Relaxed structures: GaAl3Sb2As2

A uniaxial stress strained GaAl3Sb2As2 along [010]. Positive strain is tensile. Indices refer to the conventional cell of the ordered crystal (Pm). The atoms and the rest of the lattice relaxed, so that the only stress is the imposed one.

GaAl3Sb2As2 (Pm), -1% uniaxial strain along [010], relaxed in r2SCAN (VASP):
{"group": "Pm", "cell": {"a": 6.887, "b": 4.138, "c": 7.252, "beta": 90.02}, "sites": [["Al", "1a", 0.485, 0, 0.3476], ["Al", "1a", 0.9857, 0, 0.652], ["Al", "1b", 0.0135, 0.5, 0.1828], ["As", "1a", 0.1256, 0, 0.3394], ["As", "1a", 0.6257, 0, 0.66], ["Ga", "1b", 0.5109, 0.5, 0.8187], ["Sb", "1b", 0.1264, 0.5, 0.8322], ["Sb", "1b", 0.6268, 0.5, 0.1673]]}

GaAl3Sb2As2 (Pm), -1% uniaxial strain along [010], relaxed in PBEsol (VASP):
{"group": "Pm", "cell": {"a": 6.875, "b": 4.134, "c": 7.242, "beta": 90.02}, "sites": [["Al", "1a", 0.4853, 0, 0.3473], ["Al", "1a", 0.9857, 0, 0.6523], ["Al", "1b", 0.0136, 0.5, 0.1825], ["As", "1a", 0.1254, 0, 0.3393], ["As", "1a", 0.6252, 0, 0.6608], ["Ga", "1b", 0.5109, 0.5, 0.8187], ["Sb", "1b", 0.1269, 0.5, 0.8323], ["Sb", "1b", 0.6267, 0.5, 0.1667]]}

GaAl3Sb2As2 (Pm), +1% uniaxial strain along [010], relaxed in r2SCAN (VASP):
{"group": "Pm", "cell": {"a": 6.869, "b": 4.222, "c": 7.205, "beta": 90.04}, "sites": [["Al", "1a", 0.4857, 0, 0.348], ["Al", "1a", 0.9864, 0, 0.6515], ["Al", "1b", 0.0142, 0.5, 0.1825], ["As", "1a", 0.1251, 0, 0.3361], ["As", "1a", 0.6254, 0, 0.663], ["Ga", "1b", 0.5114, 0.5, 0.8193], ["Sb", "1b", 0.1254, 0.5, 0.8288], ["Sb", "1b", 0.626, 0.5, 0.1709]]}

GaAl3Sb2As2 (Pm), +1% uniaxial strain along [010], relaxed in PBEsol (VASP):
{"group": "Pm", "cell": {"a": 6.855, "b": 4.217, "c": 7.193, "beta": 90.04}, "sites": [["Al", "1a", 0.486, 0, 0.348], ["Al", "1a", 0.9864, 0, 0.6515], ["Al", "1b", 0.0145, 0.5, 0.182], ["As", "1a", 0.1248, 0, 0.3356], ["As", "1a", 0.6247, 0, 0.6642], ["Ga", "1b", 0.5115, 0.5, 0.8196], ["Sb", "1b", 0.1258, 0.5, 0.8284], ["Sb", "1b", 0.6259, 0.5, 0.1707]]}

GaAl3Sb2As2 (Pm), +2% uniaxial strain along [010], relaxed in r2SCAN (VASP):
{"group": "Pm", "cell": {"a": 6.86, "b": 4.263, "c": 7.182, "beta": 90.05}, "sites": [["Al", "1a", 0.486, 0, 0.3483], ["Al", "1a", 0.9868, 0, 0.6511], ["Al", "1b", 0.0146, 0.5, 0.1822], ["As", "1a", 0.1248, 0, 0.3344], ["As", "1a", 0.6252, 0, 0.6646], ["Ga", "1b", 0.5116, 0.5, 0.8197], ["Sb", "1b", 0.1249, 0.5, 0.827], ["Sb", "1b", 0.6257, 0.5, 0.1728]]}

GaAl3Sb2As2 (Pm), +2% uniaxial strain along [010], relaxed in PBEsol (VASP):
{"group": "Pm", "cell": {"a": 6.844, "b": 4.259, "c": 7.168, "beta": 90.05}, "sites": [["Al", "1a", 0.4863, 0, 0.3484], ["Al", "1a", 0.9867, 0, 0.6511], ["Al", "1b", 0.0149, 0.5, 0.1816], ["As", "1a", 0.1245, 0, 0.3336], ["As", "1a", 0.6245, 0, 0.666], ["Ga", "1b", 0.5118, 0.5, 0.8201], ["Sb", "1b", 0.1253, 0.5, 0.8264], ["Sb", "1b", 0.6256, 0.5, 0.1728]]}

GaAl3Sb2As2 (Pm), +2% uniaxial strain along [010], other dimensions held, relaxed in r2SCAN (VASP):
{"group": "Pm", "cell": {"a": 6.878, "b": 4.263, "c": 7.229, "beta": 90.03}, "sites": [["Al", "1a", 0.4862, 0, 0.3482], ["Al", "1a", 0.9869, 0, 0.6512], ["Al", "1b", 0.0144, 0.5, 0.1822], ["As", "1a", 0.1249, 0, 0.3352], ["As", "1a", 0.6252, 0, 0.6637], ["Ga", "1b", 0.5115, 0.5, 0.8197], ["Sb", "1b", 0.1248, 0.5, 0.8278], ["Sb", "1b", 0.6256, 0.5, 0.172]]}

GaAl3Sb2As2 (Pm), +2% uniaxial strain along [010], other dimensions held, relaxed in PBEsol (VASP):
{"group": "Pm", "cell": {"a": 6.865, "b": 4.259, "c": 7.218, "beta": 90.03}, "sites": [["Al", "1a", 0.4865, 0, 0.3482], ["Al", "1a", 0.9869, 0, 0.6513], ["Al", "1b", 0.0148, 0.5, 0.1818], ["As", "1a", 0.1246, 0, 0.3348], ["As", "1a", 0.6245, 0, 0.6649], ["Ga", "1b", 0.5117, 0.5, 0.8198], ["Sb", "1b", 0.1252, 0.5, 0.8275], ["Sb", "1b", 0.6254, 0.5, 0.1716]]}
